Y2MnCoPb2 (P-4m2)

This crystal was modelled from La2MnCoPb2 (P-4m2; itself made from LaFeSi by substitution) by replacing La by Y.

We optimised the atoms and lattice with plane-wave PBEsol in our DFT code, keeping the symmetry. We then ran LDA (GPAW) on the result. For comparison we relaxed it with the machine-learned potential MACE-MPA-0 and r2SCAN (our DFT code).

Computing times, on virtual CPUs of a shared Intel Xeon (Granite Rapids) server
Method | k-points | One run
PBEsol (our DFT code) | 8×8×5 | 1.8 min on 2 CPUs
LDA (GPAW) | 8×8×5 | not given
r2SCAN (our DFT code) | 8×8×5 | 74 s on 4 CPUs
MACE-MPA-0 | n/a | under 1 s on 1 CPU
One run is the wall time to compute the 6-atom cell from scratch, at fixed geometry with those k-points, plus any analysis of its bands, orbitals and charges, which differs between methods.

A machine-learned potential finds that this structure, once disturbed, distorts and gains at least 14 meV per atom. The density of states is a broadened average over interpolated bands, and can be 20% or more from the value at the Fermi level itself. The formation energy's elemental references include antiferromagnetic fcc Mn. Bulk Y2MnCoPb2 was computed with parallel spins. At its relaxed geometry under PBEsol, the lower of two antiparallel starts ends within 15 meV per magnetic atom, so the true order is left open.

The crystal is tetragonal (P-4m2). Its primitive cell in fractional coordinates:
a, b, c = 4.398, 4.398, 6.882 Å; α, β, γ = 90°, 90°, 90°
Mn 0.5 0.5 0
Co 0 0 0
Y 0.5 0 0.7074
Y 0 0.5 0.2926
Pb 0.5 0 0.2366
Pb 0 0.5 0.7634

Property | Method and value
Formation energy (eV/atom) | PBEsol gives −0.185, MACE-MPA-0 gives −0.170
Spin moment per atom (μB) | PBEsol gives 0.71, r2SCAN gives 0.92, LDA gives 0.54
Volume per atom (Å³) | PBEsol gives 22.18, MACE-MPA-0 gives 23.78
Bulk modulus (GPa) | MACE-MPA-0 gives 56
Density of states at E_F (states/eV per atom) | PBEsol gives 0.75, r2SCAN gives 0.50, LDA gives 1.38

It has no band gap in PBEsol, and the states at the Fermi level are mainly Co d, Y d and Mn d.

At 0 K, MACE-MPA-0 finds it unstable, with imaginary vibration in a supercell of 24 atoms (down to 44i cm⁻¹).